Relaxed structures: PtNiGeSi

Films of PtNiGeSi with (110) faces were cut to different thicknesses. Each has the bulk's composition, and bare surfaces. Indices refer to the conventional cell of the ordered crystal (P4mm). The in-plane lattice was held at the bulk's, and all atoms relaxed.

The (110) surface of PtNiGeSi (P4mm), 4.7 Å film, relaxed in PBEsol (VASP):
8
Lattice="4.9594 0 0 0 4.6903 0 0 0 15.3451" pbc="T T F"
Ge 0.848 0 6.406
Pt 3.336 0 6.391
Si 4.127 2.345 6.624
Ni 1.609 2.345 6.696
Ni 1.609 0 8.649
Si 4.127 0 8.721
Ge 0.848 2.345 8.939
Pt 3.336 2.345 8.954

The (110) surface of PtNiGeSi (P4mm), 7.0 Å film, relaxed in PBEsol (VASP):
12
Lattice="4.9594 0 0 0 4.6903 0 0 0 17.6903" pbc="T T F"
Ge 0.853 0 6.444
Pt 3.323 0 6.54
Si 4.149 2.345 6.491
Ni 1.616 2.345 6.621
Ni 1.579 0 8.845
Si 4.171 0 8.845
Ge 0.817 2.345 8.845
Pt 3.307 2.345 8.845
Pt 3.323 0 11.15
Ni 1.616 2.345 11.069
Ge 0.853 0 11.246
Si 4.149 2.345 11.2

The (110) surface of PtNiGeSi (P4mm), 9.4 Å film, relaxed in PBEsol (VASP):
16
Lattice="4.9594 0 0 0 4.6903 0 0 0 20.0354" pbc="T T F"
Ge 0.869 0 6.369
Pt 3.333 0 6.444
Si 4.113 2.345 6.573
Ni 1.651 2.345 6.657
Si 4.171 0 8.704
Ni 1.574 0 8.796
Ge 0.822 2.345 8.837
Pt 3.305 2.345 9.015
Pt 3.305 0 11.02
Ge 0.822 0 11.198
Ni 1.574 2.345 11.239
Si 4.171 2.345 11.331
Ni 1.651 0 13.378
Si 4.113 0 13.462
Pt 3.333 2.345 13.591
Ge 0.869 2.345 13.666
